Relaxed structures: Pd8SnGe

In Pd8SnGe, every Pd atom was replaced by Co, Ni or Pt. Each began in the structure of Pd8SnGe, and the atoms and the lattice relaxed within its symmetry.

Pd8SnGe (C2/m), relaxed in BEEF-vdW (VASP):
{"group": "C2/m", "cell": {"a": 8.345, "b": 8.146, "c": 5.572, "beta": 111.78}, "sites": [["Ge", "2a", 0, 0, 0], ["Pd", "4i", 0.1689, 0, 0.7059], ["Pd", "4i", 0.1781, 0.5, 0.688], ["Pd", "8j", 0.0777, 0.2419, 0.3078], ["Sn", "2b", 0, 0.5, 0]]}

Pd8SnGe (C2/m), relaxed in HSE03 (our DFT code):
{"group": "C2/m", "cell": {"a": 8.243, "b": 7.988, "c": 5.463, "beta": 111.91}, "sites": [["Ge", "2a", 0, 0, 0], ["Pd", "4i", 0.1697, 0, 0.7084], ["Pd", "4i", 0.1785, 0.5, 0.6904], ["Pd", "8j", 0.0774, 0.2416, 0.3065], ["Sn", "2b", 0, 0.5, 0]]}

Pd8SnGe (C2/m), relaxed in WC (SIESTA):
{"group": "C2/m", "cell": {"a": 8.155, "b": 7.88, "c": 5.535, "beta": 111.38}, "sites": [["Ge", "2a", 0, 0, 0], ["Pd", "4i", 0.1682, 0, 0.7019], ["Pd", "4i", 0.177, 0.5, 0.6847], ["Pd", "8j", 0.0796, 0.2421, 0.3152], ["Sn", "2b", 0, 0.5, 0]]}

Co8SnGe (C2/m), spin-polarized, relaxed in PBEsol (our DFT code):
{"group": "C2/m", "cell": {"a": 6.933, "b": 6.9, "c": 5.591, "beta": 107.81}, "sites": [["Co", "4i", 0.159, 0, 0.6612], ["Co", "4i", 0.1673, 0.5, 0.65], ["Co", "8j", 0.088, 0.2451, 0.3495], ["Ge", "2a", 0, 0, 0], ["Sn", "2b", 0, 0.5, 0]]}

Co8SnGe (C2/m), spin-polarized, relaxed in BEEF-vdW (VASP):
{"group": "C2/m", "cell": {"a": 7.08, "b": 7.042, "c": 5.73, "beta": 107.66}, "sites": [["Co", "4i", 0.1588, 0, 0.6618], ["Co", "4i", 0.1673, 0.5, 0.6496], ["Co", "8j", 0.0882, 0.2451, 0.3497], ["Ge", "2a", 0, 0, 0], ["Sn", "2b", 0, 0.5, 0]]}

Ni8SnGe (C2/m), relaxed in PBEsol (our DFT code):
{"group": "C2/m", "cell": {"a": 6.893, "b": 6.796, "c": 5.656, "beta": 107.52}, "sites": [["Ge", "2a", 0, 0, 0], ["Ni", "4i", 0.1616, 0, 0.6681], ["Ni", "4i", 0.1684, 0.5, 0.6578], ["Ni", "8j", 0.0852, 0.2449, 0.3383], ["Sn", "2b", 0, 0.5, 0]]}

Ni8SnGe (C2/m), relaxed in BEEF-vdW (VASP):
{"group": "C2/m", "cell": {"a": 7.054, "b": 6.974, "c": 5.744, "beta": 107.62}, "sites": [["Ge", "2a", 0, 0, 0], ["Ni", "4i", 0.1614, 0, 0.6693], ["Ni", "4i", 0.1686, 0.5, 0.6581], ["Ni", "8j", 0.085, 0.2445, 0.3366], ["Sn", "2b", 0, 0.5, 0]]}

Ni8SnGe (C2/m), relaxed in HSE03 (our DFT code):
{"group": "C2/m", "cell": {"a": 6.922, "b": 6.9, "c": 5.614, "beta": 107.81}, "sites": [["Ge", "2a", 0, 0, 0], ["Ni", "4i", 0.1617, 0, 0.6708], ["Ni", "4i", 0.1697, 0.5, 0.6604], ["Ni", "8j", 0.0835, 0.244, 0.3317], ["Sn", "2b", 0, 0.5, 0]]}

Ni8SnGe (C2/m), relaxed in HSE06 (our DFT code):
{"group": "C2/m", "cell": {"a": 6.923, "b": 6.892, "c": 5.604, "beta": 107.86}, "sites": [["Ge", "2a", 0, 0, 0], ["Ni", "4i", 0.1618, 0, 0.6712], ["Ni", "4i", 0.1698, 0.5, 0.6608], ["Ni", "8j", 0.0834, 0.244, 0.3315], ["Sn", "2b", 0, 0.5, 0]]}

Pt8SnGe (C2/m), relaxed in PBEsol (our DFT code):
{"group": "C2/m", "cell": {"a": 7.814, "b": 7.596, "c": 5.975, "beta": 108.88}, "sites": [["Ge", "2a", 0, 0, 0], ["Pt", "4i", 0.1681, 0, 0.6885], ["Pt", "4i", 0.1709, 0.5, 0.6766], ["Pt", "8j", 0.0805, 0.2446, 0.3177], ["Sn", "2b", 0, 0.5, 0]]}

Pt8SnGe (C2/m), relaxed in BEEF-vdW (VASP):
{"group": "C2/m", "cell": {"a": 7.972, "b": 7.764, "c": 6.071, "beta": 108.9}, "sites": [["Ge", "2a", 0, 0, 0], ["Pt", "4i", 0.1684, 0, 0.6905], ["Pt", "4i", 0.1711, 0.5, 0.6776], ["Pt", "8j", 0.0799, 0.2441, 0.3145], ["Sn", "2b", 0, 0.5, 0]]}

Pt8SnGe (C2/m), relaxed in HSE03 (our DFT code):
{"group": "C2/m", "cell": {"a": 7.851, "b": 7.64, "c": 5.967, "beta": 109.05}, "sites": [["Ge", "2a", 0, 0, 0], ["Pt", "4i", 0.1685, 0, 0.6903], ["Pt", "4i", 0.1714, 0.5, 0.6785], ["Pt", "8j", 0.0796, 0.2442, 0.3138], ["Sn", "2b", 0, 0.5, 0]]}

Pt8SnGe (C2/m), relaxed in HSE06 (our DFT code):
{"group": "C2/m", "cell": {"a": 7.852, "b": 7.632, "c": 5.957, "beta": 109.1}, "sites": [["Ge", "2a", 0, 0, 0], ["Pt", "4i", 0.1685, 0, 0.6908], ["Pt", "4i", 0.1716, 0.5, 0.679], ["Pt", "8j", 0.0796, 0.2442, 0.3137], ["Sn", "2b", 0, 0.5, 0]]}

Pt8SnGe (C2/m), relaxed in WC (SIESTA):
{"group": "C2/m", "cell": {"a": 7.847, "b": 7.564, "c": 6.061, "beta": 108.61}, "sites": [["Ge", "2a", 0, 0, 0], ["Pt", "4i", 0.168, 0, 0.6866], ["Pt", "4i", 0.1696, 0.5, 0.6742], ["Pt", "8j", 0.0813, 0.2443, 0.3204], ["Sn", "2b", 0, 0.5, 0]]}

Ni8SnGe (C2/m), held on the lattice of Pd8SnGe, spin-polarized, relaxed in r2SCAN (our DFT code):
{"group": "C2/m", "cell": {"a": 8.218, "b": 7.962, "c": 5.481, "beta": 111.79}, "sites": [["Ge", "2a", 0, 0, 0], ["Ni", "4i", 0.1435, 0, 0.6737], ["Ni", "4i", 0.1716, 0.5, 0.6137], ["Ni", "8j", 0.0887, 0.228, 0.3447], ["Sn", "2b", 0, 0.5, 0]]}

Ni8SnGe (C2/m), held on the lattice of Pd8SnGe, spin-polarized, relaxed in PBEsol (our DFT code):
{"group": "C2/m", "cell": {"a": 8.135, "b": 7.901, "c": 5.456, "beta": 111.67}, "sites": [["Ge", "2a", 0, 0, 0], ["Ni", "4i", 0.1486, 0, 0.6797], ["Ni", "4i", 0.1707, 0.5, 0.6181], ["Ni", "8j", 0.0885, 0.231, 0.3476], ["Sn", "2b", 0, 0.5, 0]]}

Ni8SnGe (C2/m), held on the lattice of Pd8SnGe, spin-polarized, relaxed in BEEF-vdW (VASP):
{"group": "C2/m", "cell": {"a": 8.345, "b": 8.146, "c": 5.572, "beta": 111.78}, "sites": [["Ge", "2a", 0, 0, 0], ["Ni", "4i", 0.1469, 0, 0.6839], ["Ni", "4i", 0.1718, 0.5, 0.613], ["Ni", "8j", 0.0888, 0.2279, 0.3461], ["Sn", "2b", 0, 0.5, 0]]}

Ni8SnGe (C2/m), held on the lattice of Pd8SnGe, spin-polarized, relaxed in HSE03 (our DFT code) (doubtful):
{"group": "C2/m", "cell": {"a": 8.244, "b": 7.988, "c": 5.463, "beta": 111.92}, "sites": [["Ge", "2a", 0, 0, 0], ["Ni", "4i", 0.1511, 0, 0.6729], ["Ni", "4i", 0.1739, 0.5, 0.6463], ["Ni", "8j", 0.085, 0.2301, 0.3393], ["Sn", "2b", 0, 0.5, 0]]}

Ni8SnGe (C2/m), held on the lattice of Pd8SnGe, spin-polarized, relaxed in HSE06 (our DFT code) (doubtful):
{"group": "C2/m", "cell": {"a": 8.247, "b": 7.977, "c": 5.456, "beta": 111.95}, "sites": [["Ge", "2a", 0, 0, 0], ["Ni", "4i", 0.1515, 0, 0.6714], ["Ni", "4i", 0.1725, 0.5, 0.6486], ["Ni", "8j", 0.0841, 0.2304, 0.3365], ["Sn", "2b", 0, 0.5, 0]]}
